Relaxed structures from a DFT study of Bi on C's site in C (Fd-3m)

They can include metastable forms, forms that only their symmetry keeps from distorting, and reference structures, such as a clean host or a free molecule. Many lattices were held, and may come from another functional.

A supercell with the defect (1 Bi and 63 C atoms, charge +1), relaxed in r2SCAN:
64
Lattice="0 0 7.1222 0 -7.1222 0 7.1222 0 0" pbc="T T T"
Bi 0.446 -6.677 0.445
C 4.007 -6.677 0.445
C 2.287 -4.836 0.42
C 0.445 -3.116 0.445
C 4.007 -3.116 0.445
C 5.726 -1.396 0.42
C 5.726 -4.836 0.47
C 2.287 -1.396 0.47
C 3.127 -5.788 1.334
C 1.335 -3.996 1.334
C 4.862 -3.972 1.332
C 3.151 -2.261 1.332
C 6.678 -2.237 1.334
C 4.886 -0.444 1.334
C 6.46 -5.569 1.553
C 1.553 -0.663 1.553
C 3.997 -4.891 2.231
C 2.231 -3.126 2.231
C 5.782 -3.106 2.231
C 4.016 -1.341 2.231
C 2.287 -6.702 2.286
C 5.726 -6.652 2.286
C 0.421 -4.836 2.286
C 0.47 -1.396 2.286
C 1.335 -5.788 3.127
C 3.114 -4.008 3.114
C 4.899 -2.224 3.114
C 6.678 -0.444 3.127
C 4.862 -5.79 3.151
C 6.68 -3.972 3.151
C 1.333 -2.261 3.151
C 3.151 -0.442 3.151
C 0.445 -6.677 4.006
C 4.007 -6.677 4.006
C 2.231 -4.891 3.996
C 5.782 -4.891 4.016
C 0.445 -3.116 4.006
C 4.007 -3.116 4.006
C 2.231 -1.341 4.016
C 5.782 -1.341 3.996
C 3.151 -5.79 4.862
C 6.678 -5.788 4.886
C 1.333 -3.972 4.862
C 4.899 -4.008 4.898
C 6.68 -2.26 4.862
C 3.114 -2.224 4.898
C 1.335 -0.444 4.886
C 4.862 -0.442 4.862
C 2.287 -6.652 5.726
C 5.726 -6.702 5.726
C 0.47 -4.836 5.726
C 0.421 -1.396 5.726
C 4.016 -4.891 5.781
C 2.231 -3.106 5.781
C 5.782 -3.126 5.781
C 3.997 -1.341 5.781
C 1.553 -5.569 6.459
C 6.46 -0.663 6.46
C 4.886 -5.788 6.678
C 3.151 -3.972 6.68
C 6.678 -3.996 6.678
C 4.862 -2.26 6.68
C 1.335 -2.237 6.678
C 3.127 -0.444 6.678

A supercell with the defect (1 Bi and 215 C atoms, charge +1), relaxed in r2SCAN:
216
Lattice="0 0 10.6834 0 -10.6834 0 10.6834 0 0" pbc="T T T"
Bi 0.445 -10.237 0.445
C 4.022 -10.238 0.444
C 7.553 -10.238 0.445
C 5.787 -8.453 0.444
C 2.298 -8.386 0.418
C 0.446 -6.662 0.445
C 4.033 -6.651 0.442
C 7.542 -6.651 0.447
C 2.231 -4.896 0.444
C 5.787 -4.896 0.444
C 9.344 -4.896 0.444
C 0.446 -3.131 0.444
C 4.033 -3.142 0.447
C 7.542 -3.142 0.442
C 9.277 -1.407 0.418
C 5.787 -1.34 0.444
C 9.277 -8.386 0.471
C 2.298 -1.407 0.47
C 3.139 -9.348 1.334
C 6.669 -9.343 1.339
C 4.902 -7.56 1.336
C 1.335 -7.545 1.334
C 8.406 -7.515 1.339
C 3.124 -5.781 1.336
C 6.666 -5.775 1.336
C 10.234 -5.778 1.339
C 1.34 -4.014 1.339
C 4.908 -4.017 1.336
C 8.451 -4.011 1.336
C 3.168 -2.277 1.339
C 6.672 -2.233 1.336
C 10.239 -2.248 1.334
C 4.905 -0.449 1.339
C 8.435 -0.444 1.334
C 10.013 -9.122 1.56
C 1.56 -0.669 1.558
C 5.787 -10.238 2.23
C 4.014 -8.454 2.229
C 7.544 -8.446 2.237
C 2.23 -6.67 2.229
C 5.784 -6.672 2.229
C 9.336 -6.653 2.237
C 0.446 -4.896 2.23
C 4.012 -4.899 2.229
C 7.562 -4.894 2.229
C 2.238 -3.14 2.237
C 5.79 -3.121 2.229
C 9.345 -3.123 2.229
C 4.031 -1.347 2.237
C 7.561 -1.339 2.229
C 2.298 -10.265 2.296
C 9.277 -10.211 2.297
C 0.419 -8.386 2.297
C 0.472 -1.407 2.296
C 1.335 -9.348 3.138
C 4.902 -9.347 3.123
C 3.117 -7.566 3.116
C 6.667 -7.559 3.123
C 1.337 -5.781 3.123
C 4.897 -5.787 3.118
C 8.45 -5.776 3.123
C 3.124 -4.016 3.123
C 6.678 -4.006 3.118
C 10.238 -4.011 3.123
C 4.907 -2.233 3.123
C 8.457 -2.226 3.116
C 6.672 -0.446 3.123
C 10.239 -0.444 3.138
C 8.406 -9.344 3.168
C 10.235 -7.515 3.168
C 1.339 -2.277 3.167
C 3.168 -0.448 3.167
C 0.446 -10.238 4.021
C 4.033 -10.241 4.031
C 7.542 -10.235 4.032
C 2.23 -8.454 4.012
C 5.784 -8.453 4.011
C 9.336 -8.446 4.03
C 0.443 -6.651 4.032
C 4.008 -6.676 4.007
C 7.563 -6.672 4.01
C 2.23 -4.899 4.011
C 5.787 -4.896 4.008
C 9.344 -4.894 4.011
C 0.448 -3.142 4.031
C 4.011 -3.12 4.01
C 7.567 -3.117 4.007
C 2.238 -1.347 4.03
C 5.79 -1.34 4.011
C 9.345 -1.339 4.013
C 3.124 -9.347 4.902
C 6.666 -9.347 4.907
C 10.234 -9.343 4.905
C 1.337 -7.56 4.902
C 4.897 -7.564 4.896
C 8.45 -7.559 4.906
C 3.119 -5.787 4.896
C 6.676 -5.785 4.898
C 10.238 -5.775 4.907
C 1.337 -4.017 4.907
C 4.899 -4.008 4.898
C 8.455 -4.006 4.896
C 3.124 -2.233 4.906
C 6.678 -2.228 4.896
C 10.238 -2.233 4.902
C 1.34 -0.449 4.905
C 4.908 -0.446 4.907
C 8.451 -0.446 4.902
C 2.231 -10.238 5.786
C 5.787 -10.238 5.786
C 9.344 -10.238 5.786
C 0.446 -8.453 5.786
C 4.012 -8.453 5.783
C 7.562 -8.453 5.789
C 2.23 -6.672 5.783
C 5.787 -6.675 5.786
C 9.344 -6.672 5.789
C 0.446 -4.896 5.786
C 4.009 -4.896 5.786
C 7.566 -4.896 5.786
C 2.23 -3.121 5.789
C 5.787 -3.118 5.786
C 9.344 -3.121 5.783
C 0.446 -1.34 5.786
C 4.012 -1.34 5.789
C 7.563 -1.34 5.783
C 1.34 -9.343 6.668
C 4.908 -9.347 6.665
C 8.451 -9.347 6.671
C 3.124 -7.56 6.667
C 6.678 -7.564 6.677
C 10.238 -7.56 6.671
C 1.337 -5.775 6.665
C 4.899 -5.785 6.675
C 8.455 -5.787 6.677
C 3.119 -4.006 6.677
C 6.676 -4.008 6.675
C 10.238 -4.017 6.665
C 1.337 -2.233 6.671
C 4.897 -2.228 6.677
C 8.45 -2.233 6.667
C 3.124 -0.446 6.671
C 6.666 -0.446 6.665
C 10.234 -0.449 6.668
C 4.033 -10.235 7.541
C 7.542 -10.241 7.541
C 2.238 -8.446 7.543
C 0.448 -6.651 7.541
C 0.443 -3.142 7.541
C 9.337 -1.347 7.543
C 0.446 -10.238 7.551
C 5.79 -8.453 7.561
C 9.345 -8.454 7.56
C 4.011 -6.673 7.562
C 7.567 -6.676 7.566
C 2.23 -4.894 7.561
C 5.787 -4.896 7.564
C 9.344 -4.899 7.561
C 4.008 -3.117 7.566
C 7.564 -3.12 7.562
C 2.23 -1.339 7.56
C 5.785 -1.34 7.561
C 3.168 -9.344 8.405
C 6.672 -9.347 8.45
C 10.239 -9.348 8.435
C 4.907 -7.56 8.45
C 1.339 -7.515 8.405
C 3.124 -5.776 8.45
C 10.238 -5.781 8.45
C 1.337 -4.012 8.45
C 8.45 -4.016 8.45
C 10.235 -2.277 8.405
C 6.667 -2.233 8.45
C 1.336 -0.445 8.435
C 4.903 -0.446 8.45
C 8.406 -0.448 8.405
C 8.457 -7.566 8.457
C 6.678 -5.787 8.455
C 4.897 -4.006 8.455
C 3.117 -2.226 8.456
C 9.277 -10.265 9.276
C 2.298 -10.213 9.276
C 5.787 -10.238 9.343
C 7.561 -8.454 9.344
C 0.472 -8.386 9.276
C 4.031 -8.446 9.335
C 2.238 -6.653 9.335
C 5.79 -6.672 9.343
C 9.345 -6.67 9.344
C 0.446 -4.896 9.343
C 4.012 -4.894 9.343
C 7.563 -4.899 9.343
C 2.23 -3.123 9.344
C 5.785 -3.121 9.343
C 9.337 -3.14 9.335
C 0.42 -1.407 9.276
C 4.014 -1.339 9.344
C 7.544 -1.347 9.335
C 1.56 -9.125 10.013
C 10.016 -0.669 10.013
C 4.905 -9.343 10.233
C 8.435 -9.348 10.238
C 6.672 -7.56 10.237
C 3.168 -7.515 10.234
C 10.239 -7.545 10.238
C 1.34 -5.778 10.233
C 4.908 -5.775 10.237
C 8.451 -5.781 10.237
C 3.124 -4.012 10.237
C 6.666 -4.017 10.237
C 10.234 -4.014 10.233
C 8.406 -2.277 10.234
C 1.336 -2.248 10.238
C 4.903 -2.233 10.237
C 3.139 -0.445 10.238
C 6.669 -0.449 10.233

A supercell with the defect (1 Bi and 63 C atoms, charge +1), relaxed in HSE06 with r2SCAN's correction to the forces for the k-mesh:
64
Lattice="0 0 7.0868 0 -7.0868 0 7.0868 0 0" pbc="T T T"
Bi 0.446 -6.644 0.44
C 3.989 -6.644 0.44
C 2.278 -4.811 0.417
C 0.445 -3.101 0.44
C 3.989 -3.1 0.44
C 5.699 -1.39 0.418
C 5.7 -4.812 0.462
C 2.278 -1.39 0.463
C 3.111 -5.757 1.327
C 1.329 -3.975 1.327
C 4.838 -3.95 1.326
C 3.135 -2.247 1.326
C 6.645 -2.223 1.327
C 4.863 -0.441 1.327
C 6.428 -5.541 1.544
C 1.546 -0.658 1.544
C 3.98 -4.867 2.217
C 2.222 -3.109 2.217
C 5.755 -3.092 2.217
C 3.997 -1.334 2.217
C 2.278 -6.667 2.273
C 5.7 -6.622 2.272
C 0.423 -4.812 2.272
C 0.468 -1.39 2.273
C 1.329 -5.757 3.109
C 4.838 -5.758 3.134
C 3.099 -3.986 3.098
C 6.646 -3.95 3.134
C 1.327 -2.247 3.134
C 4.874 -2.212 3.098
C 3.135 -0.439 3.134
C 6.645 -0.441 3.109
C 0.445 -6.644 3.984
C 3.989 -6.644 3.984
C 2.222 -4.867 3.975
C 5.755 -4.867 3.992
C 0.445 -3.1 3.984
C 3.989 -3.1 3.984
C 2.222 -1.334 3.992
C 5.755 -1.334 3.975
C 3.135 -5.758 4.837
C 1.327 -3.95 4.837
C 6.646 -2.247 4.837
C 4.838 -0.439 4.837
C 6.645 -5.757 4.861
C 4.874 -3.986 4.873
C 3.099 -2.211 4.873
C 1.329 -0.441 4.861
C 5.699 -6.667 5.695
C 2.278 -6.621 5.694
C 3.997 -4.867 5.75
C 0.468 -4.811 5.694
C 5.755 -3.109 5.75
C 0.422 -1.39 5.694
C 2.222 -3.092 5.75
C 3.98 -1.334 5.75
C 1.546 -5.54 6.426
C 6.428 -0.658 6.427
C 4.863 -5.757 6.643
C 3.135 -3.95 6.645
C 6.645 -3.975 6.643
C 1.329 -2.223 6.644
C 4.838 -2.247 6.645
C 3.111 -0.441 6.644

A supercell with the defect (1 Bi and 63 C atoms, charge +1), relaxed in PBEsol with r2SCAN's correction to the forces for the k-mesh:
64
Lattice="0 0 7.1099 0 -7.1099 0 7.1099 0 0" pbc="T T T"
Bi 0.447 -6.666 0.442
C 4.002 -6.666 0.442
C 2.285 -4.827 0.419
C 0.447 -3.111 0.442
C 4.002 -3.111 0.442
C 5.718 -1.394 0.419
C 5.718 -4.827 0.464
C 2.285 -1.394 0.464
C 3.121 -5.776 1.331
C 1.333 -3.988 1.331
C 4.854 -3.963 1.33
C 3.146 -2.255 1.33
C 6.667 -2.23 1.331
C 4.879 -0.442 1.331
C 6.444 -5.553 1.554
C 1.555 -0.665 1.554
C 3.992 -4.883 2.224
C 2.229 -3.12 2.225
C 5.774 -3.101 2.224
C 4.011 -1.338 2.225
C 2.285 -6.688 2.28
C 5.718 -6.643 2.28
C 0.424 -4.827 2.28
C 0.469 -1.394 2.28
C 1.333 -5.776 3.119
C 4.854 -5.777 3.145
C 3.11 -3.999 3.108
C 6.668 -3.963 3.145
C 1.332 -2.255 3.145
C 4.89 -2.219 3.108
C 3.146 -0.441 3.145
C 6.667 -0.442 3.119
C 0.447 -6.666 3.997
C 4.002 -6.666 3.997
C 2.229 -4.883 3.987
C 5.774 -4.883 4.006
C 0.447 -3.111 3.997
C 4.002 -3.111 3.997
C 2.229 -1.339 4.006
C 5.774 -1.338 3.987
C 3.146 -5.777 4.852
C 6.667 -5.776 4.877
C 1.332 -3.963 4.852
C 4.89 -3.999 4.888
C 6.668 -2.255 4.852
C 3.11 -2.219 4.888
C 1.333 -0.442 4.877
C 4.854 -0.441 4.852
C 5.718 -6.688 5.713
C 2.285 -6.643 5.713
C 0.469 -4.827 5.713
C 0.424 -1.394 5.713
C 4.011 -4.883 5.769
C 2.229 -3.101 5.769
C 5.774 -3.12 5.769
C 3.992 -1.339 5.769
C 1.555 -5.554 6.443
C 6.444 -0.664 6.443
C 4.879 -5.776 6.665
C 3.146 -3.963 6.666
C 6.667 -3.988 6.665
C 4.854 -2.255 6.666
C 1.333 -2.23 6.665
C 3.121 -0.442 6.665
